Relaxed structures: TlBiTe2

In TlBiTe2, every Tl atom was replaced by Na or Ag. Each began in the structure of TlBiTe2, and the atoms and the lattice relaxed within its symmetry.

TlBiTe2 (R-3m), relaxed in PBEsol (VASP):
{"group": "R-3m", "cell": {"a": 4.502, "c": 23.089}, "sites": [["Bi", "3a", 0, 0, 0], ["Te", "6c", 0, 0, 0.2569], ["Tl", "3b", 0, 0, 0.5]]}

TlBiTe2 (R-3m), relaxed in LDA (GPAW):
{"group": "R-3m", "cell": {"a": 4.455, "c": 22.539}, "sites": [["Bi", "3a", 0, 0, 0], ["Te", "6c", 0, 0, 0.2553], ["Tl", "3b", 0, 0, 0.5]]}

TlBiTe2 (R-3m), relaxed in rev-vdW-DF2 (CP2K):
{"group": "R-3m", "cell": {"a": 4.595, "c": 23.745}, "sites": [["Bi", "3a", 0, 0, 0], ["Te", "6c", 0, 0, 0.2575], ["Tl", "3b", 0, 0, 0.5]]}

NaBiTe2 (R-3m), relaxed in PBEsol (VASP):
{"group": "R-3m", "cell": {"a": 4.437, "c": 22.578}, "sites": [["Bi", "3a", 0, 0, 0], ["Na", "3b", 0, 0, 0.5], ["Te", "6c", 0, 0, 0.2539]]}

NaBiTe2 (R-3m), relaxed in LDA (GPAW):
{"group": "R-3m", "cell": {"a": 4.388, "c": 22.125}, "sites": [["Bi", "3a", 0, 0, 0], ["Na", "3b", 0, 0, 0.5], ["Te", "6c", 0, 0, 0.2527]]}

NaBiTe2 (R-3m), relaxed in rev-vdW-DF2 (CP2K):
{"group": "R-3m", "cell": {"a": 4.523, "c": 22.782}, "sites": [["Bi", "3a", 0, 0, 0], ["Na", "3b", 0, 0, 0.5], ["Te", "6c", 0, 0, 0.2525]]}

AgBiTe2 (R-3m), relaxed in PBEsol (VASP):
{"group": "R-3m", "cell": {"a": 4.35, "c": 20.593}, "sites": [["Ag", "3b", 0, 0, 0.5], ["Bi", "3a", 0, 0, 0], ["Te", "6c", 0, 0, 0.2419]]}

AgBiTe2 (R-3m), relaxed in rev-vdW-DF2 (CP2K):
{"group": "R-3m", "cell": {"a": 4.455, "c": 21.156}, "sites": [["Ag", "3b", 0, 0, 0.5], ["Bi", "3a", 0, 0, 0], ["Te", "6c", 0, 0, 0.243]]}
